Relaxed structures: TiTaMo4

In TiTaMo4, one Ti atom in 6 was replaced by Nb or Hf. All runs used one cell of 36 atoms, in which the atoms and the lattice relaxed.

Nb substituting for Ti in TiTaMo4 (Amm2), 1 in 6, relaxed in PBE:
{"group": "Imm2", "cell": {"a": 8.98, "b": 9.581, "c": 13.564}, "sites": [["Mo", "2a", 0, 0, 0.3329], ["Mo", "2b", 0, 0.5, 0.8331], ["Mo", "4c", 0.248, 0.5, 0.3324], ["Mo", "4c", 0.2491, 0.5, 0.0017], ["Mo", "4c", 0.2499, 0, 0.1658], ["Mo", "4d", 0, 0.1669, 0.833], ["Mo", "4d", 0, 0.3334, 0.333], ["Mo", "8e", 0.2497, 0.1666, 0.0025], ["Mo", "8e", 0.2499, 0.1665, 0.3313], ["Mo", "8e", 0.2499, 0.3329, 0.1657], ["Nb", "2a", 0, 0, 0.6705], ["Ta", "2a", 0, 0, 0.996], ["Ta", "2b", 0, 0.5, 0.4964], ["Ta", "4d", 0, 0.1669, 0.4957], ["Ta", "4d", 0, 0.3336, 0.9962], ["Ti", "2b", 0, 0.5, 0.1715], ["Ti", "4d", 0, 0.1662, 0.1716], ["Ti", "4d", 0, 0.3342, 0.6715]]}

Hf substituting for Ti in TiTaMo4 (Amm2), 1 in 6, relaxed in PBE:
{"group": "Imm2", "cell": {"a": 8.993, "b": 9.594, "c": 13.588}, "sites": [["Hf", "2a", 0, 0, 0.6708], ["Mo", "2a", 0, 0, 0.3326], ["Mo", "2b", 0, 0.5, 0.8329], ["Mo", "4c", 0.2486, 0.5, 0.3324], ["Mo", "4c", 0.2493, 0.5, 0.0018], ["Mo", "4c", 0.2499, 0.5, 0.6656], ["Mo", "4d", 0, 0.1689, 0.8351], ["Mo", "4d", 0, 0.3335, 0.3332], ["Mo", "8e", 0.2468, 0.3311, 0.1656], ["Mo", "8e", 0.2499, 0.1664, 0.0027], ["Mo", "8e", 0.2499, 0.1664, 0.3311], ["Ta", "2a", 0, 0, 0.9961], ["Ta", "2b", 0, 0.5, 0.4963], ["Ta", "4d", 0, 0.1685, 0.4938], ["Ta", "4d", 0, 0.3335, 0.9957], ["Ti", "2b", 0, 0.5, 0.1716], ["Ti", "4d", 0, 0.1663, 0.1715], ["Ti", "4d", 0, 0.3346, 0.6718]]}
